Relaxed structures: HfZr2TiSi4

Hydrostatic pressure was applied to HfZr2TiSi4. The atoms and the lattice relaxed at each pressure.

HfZr2TiSi4 (Pmm2), unstable to distortion according to a learned potential, relaxed in r2SCAN (VASP):
{"group": "Pmm2", "cell": {"a": 3.77, "b": 7.574, "c": 4.831}, "sites": [["Hf", "1c", 0.5, 0, 0.5863], ["Si", "2g", 0, 0.262, 0.5102], ["Si", "2h", 0.5, 0.2495, 0.1071], ["Ti", "1d", 0.5, 0.5, 0.5039], ["Zr", "1a", 0, 0, 0.0846], ["Zr", "1b", 0, 0.5, 0.9967]]}

HfZr2TiSi4 (Pmm2), at 3 GPa, relaxed in r2SCAN (VASP):
{"group": "Pmm2", "cell": {"a": 3.755, "b": 7.536, "c": 4.756}, "sites": [["Hf", "1c", 0.5, 0, 0.5884], ["Si", "2g", 0, 0.2617, 0.5119], ["Si", "2h", 0.5, 0.2498, 0.1043], ["Ti", "1d", 0.5, 0.5, 0.5051], ["Zr", "1a", 0, 0, 0.0844], ["Zr", "1b", 0, 0.5, 0.9958]]}

HfZr2TiSi4 (Pmm2), at 3 GPa, relaxed in PBEsol (VASP):
{"group": "Pmm2", "cell": {"a": 3.756, "b": 7.518, "c": 4.641}, "sites": [["Hf", "1c", 0.5, 0, 0.5914], ["Si", "2g", 0, 0.261, 0.5214], ["Si", "2h", 0.5, 0.2508, 0.0912], ["Ti", "1d", 0.5, 0.5, 0.5055], ["Zr", "1a", 0, 0, 0.087], ["Zr", "1b", 0, 0.5, 0.9968]]}

HfZr2TiSi4 (Pmm2), at 6 GPa, relaxed in r2SCAN (VASP):
{"group": "Pmm2", "cell": {"a": 3.739, "b": 7.503, "c": 4.689}, "sites": [["Hf", "1c", 0.5, 0, 0.5895], ["Si", "2g", 0, 0.2615, 0.5135], ["Si", "2h", 0.5, 0.25, 0.1015], ["Ti", "1d", 0.5, 0.5, 0.5067], ["Zr", "1a", 0, 0, 0.0839], ["Zr", "1b", 0, 0.5, 0.9959]]}

HfZr2TiSi4 (Pmm2), at 6 GPa, relaxed in PBEsol (VASP):
{"group": "Pmm2", "cell": {"a": 3.739, "b": 7.504, "c": 4.568}, "sites": [["Hf", "1c", 0.5, 0, 0.5897], ["Si", "2g", 0, 0.2604, 0.5245], ["Si", "2h", 0.5, 0.2513, 0.0873], ["Ti", "1d", 0.5, 0.5, 0.5084], ["Zr", "1a", 0, 0, 0.0847], ["Zr", "1b", 0, 0.5, 0.9997]]}

HfZr2TiSi4 (Pmm2), at 9 GPa, relaxed in r2SCAN (VASP) (doubtful: the cell's symmetry or starting geometry may have kept it from a lower structure):
{"group": "Pmm2", "cell": {"a": 3.775, "b": 7.635, "c": 4.41}, "sites": [["Hf", "1c", 0.5, 0, 0.551], ["Si", "2g", 0, 0.2568, 0.5506], ["Si", "2h", 0.5, 0.2529, 0.0509], ["Ti", "1d", 0.5, 0.5, 0.5505], ["Zr", "1a", 0, 0, 0.051], ["Zr", "1b", 0, 0.5, 0.0505]]}

HfZr2TiSi4 (Pmm2), at 9 GPa, relaxed in PBEsol (VASP):
{"group": "Pmm2", "cell": {"a": 3.757, "b": 7.612, "c": 4.348}, "sites": [["Hf", "1c", 0.5, 0, 0.5507], ["Si", "2g", 0, 0.2571, 0.5508], ["Si", "2h", 0.5, 0.2534, 0.0508], ["Ti", "1d", 0.5, 0.5, 0.5507], ["Zr", "1a", 0, 0, 0.0507], ["Zr", "1b", 0, 0.5, 0.0507]]}

HfZr2TiSi4 (started in Pmm2), at 12 GPa, relaxed in r2SCAN (VASP):
{"group": "Pmmm", "cell": {"a": 3.762, "b": 4.353, "c": 7.614}, "sites": [["Hf", "1b", 0.5, 0, 0], ["Si", "2q", 0, 0, 0.2567], ["Si", "2t", 0.5, 0.5, 0.2532], ["Ti", "1d", 0.5, 0, 0.5], ["Zr", "1e", 0, 0.5, 0], ["Zr", "1g", 0, 0.5, 0.5]]}

HfZr2TiSi4 (started in Pmm2), at 12 GPa, relaxed in PBEsol (VASP):
{"group": "Pmmm", "cell": {"a": 3.743, "b": 4.293, "c": 7.593}, "sites": [["Hf", "1b", 0.5, 0, 0], ["Si", "2q", 0, 0, 0.257], ["Si", "2t", 0.5, 0.5, 0.2535], ["Ti", "1d", 0.5, 0, 0.5], ["Zr", "1e", 0, 0.5, 0], ["Zr", "1g", 0, 0.5, 0.5]]}
